Relaxed structures: Hf6CN5

A uniaxial stress strained Hf6CN5 along [1-100]. Positive strain is tensile. Indices refer to the conventional cell of the ordered crystal (P-3m1). On the cubic axes of the simpler crystal in which C and N aren't told apart, [1-100] is of the type <211>. The atoms and the rest of the lattice relaxed, so that the only stress is the imposed one.

Hf6CN5 (P-3m1), relaxed in r2SCAN (VASP):
{"group": "P-3m1", "cell": {"a": 3.209, "c": 15.671}, "sites": [["C", "1b", 0, 0, 0.5], ["Hf", "2c", 0, 0, 0.247], ["Hf", "2d", "1/3", "2/3", 0.4174], ["Hf", "2d", "1/3", "2/3", 0.9169], ["N", "1a", 0, 0, 0], ["N", "2d", "1/3", "2/3", 0.1658], ["N", "2d", "1/3", "2/3", 0.6706]]}

Hf6CN5 (P-3m1), relaxed in PBEsol (VASP):
{"group": "P-3m1", "cell": {"a": 3.194, "c": 15.592}, "sites": [["C", "1b", 0, 0, 0.5], ["Hf", "2c", 0, 0, 0.2473], ["Hf", "2d", "1/3", "2/3", 0.417], ["Hf", "2d", "1/3", "2/3", 0.917], ["N", "1a", 0, 0, 0], ["N", "2d", "1/3", "2/3", 0.1657], ["N", "2d", "1/3", "2/3", 0.6702]]}

Hf6CN5 (P-3m1), -1% uniaxial strain along [1-100], relaxed in r2SCAN (VASP):
{"group": "C2/m", "cell": {"a": 5.503, "b": 3.217, "c": 15.715, "beta": 90.15}, "sites": [["C", "2c", 0, 0, 0.5], ["Hf", "4i", 0.0006, 0, 0.7529], ["Hf", "4i", 0.1665, 0.5, 0.5825], ["Hf", "4i", 0.1665, 0.5, 0.0832], ["N", "2a", 0, 0, 0], ["N", "4i", 0.1661, 0.5, 0.3295], ["N", "4i", 0.167, 0.5, 0.8342]]}

Hf6CN5 (P-3m1), -1% uniaxial strain along [1-100], relaxed in PBEsol (VASP):
{"group": "C2/m", "cell": {"a": 5.476, "b": 3.202, "c": 15.638, "beta": 90.18}, "sites": [["C", "2c", 0, 0, 0.5], ["Hf", "4i", 0.0005, 0, 0.7527], ["Hf", "4i", 0.1665, 0.5, 0.583], ["Hf", "4i", 0.1666, 0.5, 0.0831], ["N", "2a", 0, 0, 0], ["N", "4i", 0.1662, 0.5, 0.3299], ["N", "4i", 0.167, 0.5, 0.8343]]}

Hf6CN5 (P-3m1), -0.5% uniaxial strain along [1-100], relaxed in r2SCAN (VASP):
{"group": "C2/m", "cell": {"a": 5.531, "b": 3.213, "c": 15.693, "beta": 90.08}, "sites": [["C", "2c", 0, 0, 0.5], ["Hf", "4i", 0.0003, 0, 0.7529], ["Hf", "4i", 0.1666, 0.5, 0.5826], ["Hf", "4i", 0.1666, 0.5, 0.0831], ["N", "2a", 0, 0, 0], ["N", "4i", 0.1664, 0.5, 0.3295], ["N", "4i", 0.1668, 0.5, 0.8342]]}

Hf6CN5 (P-3m1), -0.5% uniaxial strain along [1-100], relaxed in PBEsol (VASP):
{"group": "C2/m", "cell": {"a": 5.504, "b": 3.198, "c": 15.615, "beta": 90.09}, "sites": [["C", "2c", 0, 0, 0.5], ["Hf", "4i", 0.0002, 0, 0.7527], ["Hf", "4i", 0.1666, 0.5, 0.583], ["Hf", "4i", 0.1666, 0.5, 0.083], ["N", "2a", 0, 0, 0], ["N", "4i", 0.1664, 0.5, 0.3298], ["N", "4i", 0.1668, 0.5, 0.8343]]}

Hf6CN5 (P-3m1), +0.5% uniaxial strain along [1-100], relaxed in r2SCAN (VASP):
{"group": "C2/m", "cell": {"a": 5.586, "b": 3.205, "c": 15.651, "beta": 90.07}, "sites": [["C", "2c", 0, 0, 0.5], ["Hf", "4i", 0.0003, 0, 0.753], ["Hf", "4i", 0.1667, 0.5, 0.9169], ["Hf", "4i", 0.1667, 0.5, 0.4174], ["N", "2a", 0, 0, 0], ["N", "4i", 0.1665, 0.5, 0.1658], ["N", "4i", 0.167, 0.5, 0.6707]]}

Hf6CN5 (P-3m1), +0.5% uniaxial strain along [1-100], relaxed in PBEsol (VASP):
{"group": "C2/m", "cell": {"a": 5.559, "b": 3.19, "c": 15.569, "beta": 90.09}, "sites": [["C", "2c", 0, 0, 0.5], ["Hf", "4i", 0.0002, 0, 0.7528], ["Hf", "4i", 0.1667, 0.5, 0.917], ["Hf", "4i", 0.1667, 0.5, 0.4169], ["N", "2a", 0, 0, 0], ["N", "4i", 0.1665, 0.5, 0.1657], ["N", "4i", 0.1669, 0.5, 0.6703]]}

Hf6CN5 (P-3m1), +1% uniaxial strain along [1-100], relaxed in r2SCAN (VASP):
{"group": "C2/m", "cell": {"a": 5.614, "b": 3.201, "c": 15.63, "beta": 90.14}, "sites": [["C", "2c", 0, 0, 0.5], ["Hf", "4i", 0.0006, 0, 0.7531], ["Hf", "4i", 0.1667, 0.5, 0.9169], ["Hf", "4i", 0.1668, 0.5, 0.4174], ["N", "2a", 0, 0, 0], ["N", "4i", 0.1663, 0.5, 0.1657], ["N", "4i", 0.1673, 0.5, 0.6707]]}

Hf6CN5 (P-3m1), +1% uniaxial strain along [1-100], relaxed in PBEsol (VASP):
{"group": "C2/m", "cell": {"a": 5.587, "b": 3.186, "c": 15.548, "beta": 90.17}, "sites": [["C", "2c", 0, 0, 0.5], ["Hf", "4i", 0.0005, 0, 0.7528], ["Hf", "4i", 0.1667, 0.5, 0.9171], ["Hf", "4i", 0.1668, 0.5, 0.4169], ["N", "2a", 0, 0, 0], ["N", "4i", 0.1664, 0.5, 0.1656], ["N", "4i", 0.1672, 0.5, 0.6703]]}

Hf6CN5 (P-3m1), +1% uniaxial strain along [1-100], other dimensions held, relaxed in r2SCAN (VASP):
{"group": "C2/m", "cell": {"a": 5.614, "b": 3.209, "c": 15.672, "beta": 90.0}, "sites": [["C", "2c", 0, 0, 0.5], ["Hf", "4i", 0.0005, 0, 0.2469], ["Hf", "4i", 0.1667, 0.5, 0.0831], ["Hf", "4i", 0.167, 0.5, 0.5825], ["N", "2a", 0, 0, 0], ["N", "4i", 0.1664, 0.5, 0.8342], ["N", "4i", 0.1671, 0.5, 0.3292]]}

Hf6CN5 (P-3m1), +1% uniaxial strain along [1-100], other dimensions held, relaxed in PBEsol (VASP):
{"group": "C2/m", "cell": {"a": 5.587, "b": 3.194, "c": 15.592, "beta": 90.0}, "sites": [["C", "2c", 0, 0, 0.5], ["Hf", "4i", 0.0003, 0, 0.2472], ["Hf", "4i", 0.1667, 0.5, 0.083], ["Hf", "4i", 0.167, 0.5, 0.583], ["N", "2a", 0, 0, 0], ["N", "4i", 0.1665, 0.5, 0.8343], ["N", "4i", 0.167, 0.5, 0.3296]]}
